Relaxed structures: Ge5SiN8

One point defect at a time was put into Ge5SiN8: N vacancy (next to 3 Ge and 1 Si); Si-on-Ge antisite (4-fold site). The perfect cell has 28 atoms. Its lattice was held, and the atoms relaxed.

A neutral N vacancy (next to 3 Ge and 1 Si) in Ge5SiN8 (F-43m), 28-atom cell, relaxed in PBE (Quantum ESPRESSO):
27
Lattice="-4.1132 -4.1132 0 -4.1132 4.1132 0 0 0 -8.2265" pbc="T T T"
Ge -4.11 -0.003 -8.22
N -7.205 0.958 -7.265
N -5.071 3.091 -7.265
Ge -1.008 1.008 -7.189
Ge -3.065 3.065 -7.206
N -5.169 -1.113 -7.112
N -3 1.056 -7.112
Si -6.149 2.036 -6.224
N -1.082 1.082 -5.201
N -3.006 3.006 -5.21
Ge -5.148 -1.005 -5.106
N -5.117 1.003 -5.121
Ge -3.108 1.035 -5.106
Ge -4.106 4.106 -4.119
N -5.155 -0.986 -3.082
N -3.128 1.041 -3.082
Ge -5.169 1.056 -3.091
N -3.035 -2.993 -3.047
N -1.12 -1.079 -3.047
Ge -3.135 -0.979 -3.05
Si -2.063 2.063 -2.034
N -3.022 -1.091 -1.098
N -5.211 1.097 -1.103
Ge -3.088 -3.087 -1.036
Ge -1.026 -1.026 -1.036
N -1.003 1.003 -1.004
N -3.108 3.108 -1.004

A neutral Si-on-Ge antisite (4-fold site) in Ge5SiN8 (F-43m), 28-atom cell, relaxed in PBE (Quantum ESPRESSO):
{"group": "P-4m2", "cell": {"a": 5.817, "c": 8.226}, "sites": [["Ge", "1b", 0.5, 0.5, 0], ["Ge", "4j", 0, 0.2483, 0.8725], ["Ge", "4k", 0.2482, 0.5, 0.6226], ["N", "4j", 0, 0.2438, 0.1209], ["N", "4j", 0, 0.2558, 0.6267], ["N", "4k", 0.2322, 0.5, 0.8646], ["N", "4k", 0.2577, 0.5, 0.378], ["Si", "1d", 0, 0, 0.5], ["Si", "2g", 0, 0.5, 0.2504]]}
